RbIn2ClBr2 (I4/mmm)

RbIn2ClBr2 was modelled from KIn2ClBr2 (I4/mmm) by replacing K by Rb.

How was it computed?
We optimised the atoms and lattice with plane-wave r2SCAN in our DFT code, keeping the symmetry. We then ran G0W0@r2SCAN (VASP) on the result. For comparison we relaxed it with PBEsol (our DFT code).

Computing times, on virtual CPUs of a shared AMD EPYC server
Method | k-points | One run
r2SCAN (our DFT code) | 5×5×5 | 32 s on 1 CPU
PBEsol (our DFT code) | 5×5×5 | 17 s on 1 CPU
r2SCAN (our DFT code, second run) | 5×5×5 | 16 s on 1 CPU
HSE06 (our DFT code) | 4×4×4 | 28 s on 2 CPUs
G0W0@r2SCAN (VASP) | 4×4×4 | not given
evGW@r2SCAN (VASP) | 2×2×2 | not given
One run is the wall time to compute the 6-atom cell from scratch, at fixed geometry with those k-points, plus any analysis of its bands, orbitals and charges, which differs between methods. Semilocal runs correct the energies, forces and stresses of HSE06 (our DFT code) for a coarse k-mesh, and a single run's time leaves them out.

The G0W0@r2SCAN gap is rough, as its basis and k-mesh aren't fully converged. The formation energy's elemental references include the Br2 molecule.

Where are the atoms?
The crystal is tetragonal (I4/mmm). Its primitive cell in POSCAR format:
RbIn2ClBr2
1.0
0 -4.6739 0
-4.6739 0 0
2.337 -2.337 -9.9869
Cl Rb Br In
1 1 2 2
Direct
0.5 0.5 0
0 0 0
0.1727 0.8273 0.6547
0.8273 0.1727 0.3453
0.3359 0.6641 0.3283
0.6641 0.3359 0.6717

Rb has 2 Br at 3.45 and 4 Cl at 3.30 Å; In has 5 Br at 3.26 to 3.31 and 1 Cl at 3.28 Å.

What does the calculation predict?
Property | r2SCAN | G0W0@r2SCAN | PBEsol
Band gap (eV) | 2.04 | 3.13 | 1.50
Formation energy (eV/atom) | −1.272 | n/a | −1.113
Volume per atom (Å³) | 36.36 | n/a | 34.48
Bulk modulus (GPa) | n/a | n/a | 19
Harmonic-mean electron mass (m_e) | 0.416 | n/a | 0.386
Harmonic-mean hole mass (m_e) | 0.43 | n/a | 0.35

In r2SCAN the gap is nearly direct; the valence edge is mainly In s and Br p; the conduction edge is mainly In p. evGW@r2SCAN tends to overestimate gaps. The self-consistent evGW@r2SCAN in the program VASP gives a band gap of 3.25 eV.

What is known of its stability?
At 0 K, r2SCAN finds a vibration that is very soft or unstable, though local-orbital PBEsol in the program SIESTA finds no imaginary vibration at the zone centre.